Relaxed structures: Pb3ZnS3Se

In Pb3ZnS3Se, every Pb atom was replaced by Ge or Cd. Each began in the structure of Pb3ZnS3Se, and the atoms and the lattice relaxed within its symmetry.

Pb3ZnS3Se (R3m), unstable to distortion according to a learned potential, relaxed in PBEsol (VASP):
{"group": "R3m", "cell": {"a": 4.036, "c": 40.153}, "sites": [["Pb", "3a", 0, 0, 0.1317], ["Pb", "3a", 0, 0, 0.3775], ["Pb", "3a", 0, 0, 0.6167], ["S", "3a", 0, 0, 0.2386], ["S", "3a", 0, 0, 0.5097], ["S", "3a", 0, 0, 0.7546], ["Se", "3a", 0, 0, 0.9969], ["Zn", "3a", 0, 0, 0.8743]]}

Cd3ZnS3Se (R3m), unstable to distortion according to a learned potential, relaxed in PBEsol (VASP):
{"group": "R3m", "cell": {"a": 3.786, "c": 37.526}, "sites": [["Cd", "3a", 0, 0, 0.1285], ["Cd", "3a", 0, 0, 0.3778], ["Cd", "3a", 0, 0, 0.6196], ["S", "3a", 0, 0, 0.2437], ["S", "3a", 0, 0, 0.5046], ["S", "3a", 0, 0, 0.753], ["Se", "3a", 0, 0, 0.9987], ["Zn", "3a", 0, 0, 0.874]]}

Cd3ZnS3Se (R3m), held on the lattice of Pb3ZnS3Se, relaxed in PBEsol (VASP):
{"group": "R3m", "cell": {"a": 4.034, "c": 40.162}, "sites": [["Cd", "3a", 0, 0, 0.1184], ["Cd", "3a", 0, 0, 0.3689], ["Cd", "3a", 0, 0, 0.6127], ["S", "3a", 0, 0, 0.2557], ["S", "3a", 0, 0, 0.5139], ["S", "3a", 0, 0, 0.7615], ["Se", "3a", 0, 0, 0.0066], ["Zn", "3a", 0, 0, 0.8622]]}
